Relaxed structures: PbSnSe2

Films of PbSnSe2 with (11-20) faces were cut to different thicknesses. Each has the bulk's composition, and bare surfaces. Indices refer to the conventional cell of the ordered crystal (R-3m). On the cubic axes of the simpler crystal in which Sn and Pb aren't told apart, (11-20) is of the type {110}. The in-plane lattice was held at the bulk's, and all atoms relaxed.

PbSnSe2 (R-3m), relaxed in optB88-vdW (CP2K):
{"group": "R-3m", "cell": {"a": 4.393, "c": 21.532}, "sites": [["Pb", "3a", 0, 0, 0], ["Se", "6c", 0, 0, 0.2478], ["Sn", "3b", 0, 0, 0.5]]}

The (11-20) surface of PbSnSe2 (R-3m), 4.3 Å film, relaxed in PBE (GPAW):
8
Lattice="7.5311 0.0135 0 -2.499 7.0661 0 0 0 15.1716" pbc="T T F"
Sn 3.766 0.007 6.6
Pb -1.25 3.533 6.579
Se 1.309 1.806 6.788
Se 3.723 5.273 6.788
Se 4.973 1.74 8.384
Se 0.059 5.339 8.384
Pb 0 0 8.593
Sn 2.516 3.54 8.571

The (11-20) surface of PbSnSe2 (R-3m), 4.3 Å film, relaxed in optB88-vdW (CP2K):
8
Lattice="7.6122 0.0022 0 -2.5368 7.1728 0 0 0 15.1716" pbc="T T F"
Sn 3.806 0.001 6.534
Pb -1.268 3.586 6.504
Se 1.312 1.829 6.831
Se 3.764 5.346 6.831
Se 5.032 1.76 8.341
Se 0.043 5.415 8.341
Sn 2.538 3.588 8.638
Pb 0 0 8.667

The (11-20) surface of PbSnSe2 (R-3m), 6.5 Å film, relaxed in PBE (GPAW):
12
Lattice="7.5311 0.0135 0 -2.499 7.0661 0 0 0 17.3433" pbc="T T F"
Se 1.359 1.829 6.645
Pb -1.25 3.533 6.614
Se 3.673 5.251 6.645
Sn 3.766 0.007 6.676
Pb 0 0 8.672
Se 4.989 1.77 8.672
Sn 2.516 3.54 8.672
Se 0.043 5.31 8.672
Sn 3.766 0.007 10.667
Se 1.359 1.829 10.698
Pb -1.25 3.533 10.729
Se 3.673 5.251 10.698

The (11-20) surface of PbSnSe2 (R-3m), 6.5 Å film, relaxed in optB88-vdW (CP2K):
12
Lattice="7.6122 0.0022 0 -2.5368 7.1728 0 0 0 17.3433" pbc="T T F"
Sn 3.806 0.001 6.617
Se 1.352 1.838 6.603
Pb -1.268 3.586 6.56
Se 3.724 5.337 6.603
Pb 0 0 8.672
Se 5.048 1.79 8.672
Sn 2.538 3.588 8.672
Se 0.028 5.385 8.672
Sn 3.806 0.001 10.727
Se 1.352 1.838 10.741
Se 3.724 5.337 10.741
Pb -1.268 3.586 10.783

The (11-20) surface of PbSnSe2 (R-3m), 8.7 Å film, relaxed in PBE (GPAW):
16
Lattice="7.5311 0.0135 0 -2.499 7.0661 0 0 0 19.5149" pbc="T T F"
Pb -1.25 3.533 6.479
Sn 3.766 0.007 6.573
Se 1.317 1.799 6.578
Se 3.715 5.281 6.578
Pb 0 0 8.439
Se 4.994 1.774 8.353
Sn 2.516 3.54 8.386
Se 0.038 5.306 8.353
Sn 3.766 0.007 11.129
Pb -1.25 3.533 11.076
Se 1.288 1.773 11.162
Se 3.745 5.307 11.162
Se 4.964 1.748 12.937
Sn 2.516 3.54 12.942
Se 0.068 5.332 12.937
Pb 0 0 13.036

The (11-20) surface of PbSnSe2 (R-3m), 8.7 Å film, relaxed in optB88-vdW (CP2K):
16
Lattice="7.6122 0.0022 0 -2.5368 7.1728 0 0 0 19.5149" pbc="T T F"
Pb -1.268 3.586 6.418
Sn 3.806 0.001 6.511
Se 1.32 1.822 6.586
Se 3.755 5.353 6.586
Se 5.051 1.791 8.322
Se 0.024 5.384 8.322
Sn 2.538 3.588 8.419
Pb 0 0 8.472
Pb -1.268 3.586 11.043
Sn 3.806 0.001 11.096
Se 1.293 1.797 11.193
Se 3.783 5.378 11.193
Se 5.023 1.766 12.929
Se 0.052 5.409 12.929
Sn 2.538 3.588 13.004
Pb 0 0 13.097
